Relaxed structures: BaGa2Sn3

In BaGa2Sn3, every Ga atom was replaced by Al, Zn or Ge. Each began in the structure of BaGa2Sn3, and the atoms and the lattice relaxed within its symmetry.

BaGa2Sn3 (P6/mmm), relaxed in PBEsol (our DFT code):
{"group": "P6/mmm", "cell": {"a": 6.375, "c": 4.676}, "sites": [["Ba", "1a", 0, 0, 0], ["Ga", "2c", "1/3", "2/3", 0], ["Sn", "3g", 0, 0.5, 0.5]]}

BaGa2Sn3 (P6/mmm), relaxed in r2SCAN+SOC (our DFT code):
{"group": "P6/mmm", "cell": {"a": 6.458, "c": 4.691}, "sites": [["Ba", "1a", 0, 0, 0], ["Ga", "2c", "1/3", "2/3", 0], ["Sn", "3g", 0, 0.5, 0.5]]}

BaGa2Sn3 (P6/mmm), relaxed in optB88-vdW (SIESTA):
{"group": "P6/mmm", "cell": {"a": 6.563, "c": 4.832}, "sites": [["Ba", "1a", 0, 0, 0], ["Ga", "2c", "1/3", "2/3", 0], ["Sn", "3g", 0, 0.5, 0.5]]}

BaAl2Sn3 (P6/mmm), relaxed in PBEsol (our DFT code) (doubtful: it relaxed to a cell whose proportions differ from the given one's by over 8%):
{"group": "P6/mmm", "cell": {"a": 6.447, "c": 4.559}, "sites": [["Al", "2c", "1/3", "2/3", 0], ["Ba", "1a", 0, 0, 0], ["Sn", "3g", 0, 0.5, 0.5]]}

BaAl2Sn3 (P6/mmm), relaxed in r2SCAN+SOC (our DFT code):
{"group": "P6/mmm", "cell": {"a": 6.703, "c": 4.345}, "sites": [["Al", "2c", "1/3", "2/3", 0], ["Ba", "1a", 0, 0, 0], ["Sn", "3g", 0, 0.5, 0.5]]}

BaAl2Sn3 (P6/mmm), relaxed in optB88-vdW (SIESTA):
{"group": "P6/mmm", "cell": {"a": 6.74, "c": 4.545}, "sites": [["Al", "2c", "1/3", "2/3", 0], ["Ba", "1a", 0, 0, 0], ["Sn", "3g", 0, 0.5, 0.5]]}

BaZn2Sn3 (P6/mmm), relaxed in PBEsol (our DFT code):
{"group": "P6/mmm", "cell": {"a": 6.446, "c": 4.32}, "sites": [["Ba", "1a", 0, 0, 0], ["Sn", "3g", 0, 0.5, 0.5], ["Zn", "2c", "1/3", "2/3", 0]]}

BaZn2Sn3 (P6/mmm), relaxed in r2SCAN+SOC (our DFT code):
{"group": "P6/mmm", "cell": {"a": 6.525, "c": 4.34}, "sites": [["Ba", "1a", 0, 0, 0], ["Sn", "3g", 0, 0.5, 0.5], ["Zn", "2c", "1/3", "2/3", 0]]}

BaZn2Sn3 (P6/mmm), relaxed in optB88-vdW (SIESTA):
{"group": "P6/mmm", "cell": {"a": 6.626, "c": 4.425}, "sites": [["Ba", "1a", 0, 0, 0], ["Sn", "3g", 0, 0.5, 0.5], ["Zn", "2c", "1/3", "2/3", 0]]}

BaGe2Sn3 (P6/mmm), unstable to distortion according to a learned potential, relaxed in PBEsol (our DFT code):
{"group": "P6/mmm", "cell": {"a": 6.357, "c": 4.718}, "sites": [["Ba", "1a", 0, 0, 0], ["Ge", "2c", "1/3", "2/3", 0], ["Sn", "3g", 0, 0.5, 0.5]]}

BaGe2Sn3 (P6/mmm), unstable to distortion according to a learned potential, relaxed in r2SCAN+SOC (our DFT code):
{"group": "P6/mmm", "cell": {"a": 6.471, "c": 4.693}, "sites": [["Ba", "1a", 0, 0, 0], ["Ge", "2c", "1/3", "2/3", 0], ["Sn", "3g", 0, 0.5, 0.5]]}

BaGe2Sn3 (P6/mmm), unstable to distortion according to a learned potential, relaxed in optB88-vdW (SIESTA):
{"group": "P6/mmm", "cell": {"a": 6.55, "c": 4.848}, "sites": [["Ba", "1a", 0, 0, 0], ["Ge", "2c", "1/3", "2/3", 0], ["Sn", "3g", 0, 0.5, 0.5]]}

BaAl2Sn3 (P6/mmm), held on the lattice of BaGa2Sn3, relaxed in r2SCAN (our DFT code):
{"group": "P6/mmm", "cell": {"a": 6.461, "c": 4.687}, "sites": [["Al", "2c", "1/3", "2/3", 0], ["Ba", "1a", 0, 0, 0], ["Sn", "3g", 0, 0.5, 0.5]]}

BaAl2Sn3 (P6/mmm), held on the lattice of BaGa2Sn3, relaxed in PBEsol (our DFT code):
{"group": "P6/mmm", "cell": {"a": 6.375, "c": 4.676}, "sites": [["Al", "2c", "1/3", "2/3", 0], ["Ba", "1a", 0, 0, 0], ["Sn", "3g", 0, 0.5, 0.5]]}

BaAl2Sn3 (P6/mmm), held on the lattice of BaGa2Sn3, relaxed in r2SCAN+SOC (our DFT code):
{"group": "P6/mmm", "cell": {"a": 6.457, "c": 4.692}, "sites": [["Al", "2c", "1/3", "2/3", 0], ["Ba", "1a", 0, 0, 0], ["Sn", "3g", 0, 0.5, 0.5]]}

BaAl2Sn3 (P6/mmm), held on the lattice of BaGa2Sn3, relaxed in optB88-vdW (SIESTA):
{"group": "P6/mmm", "cell": {"a": 6.561, "c": 4.835}, "sites": [["Al", "2c", "1/3", "2/3", 0], ["Ba", "1a", 0, 0, 0], ["Sn", "3g", 0, 0.5, 0.5]]}
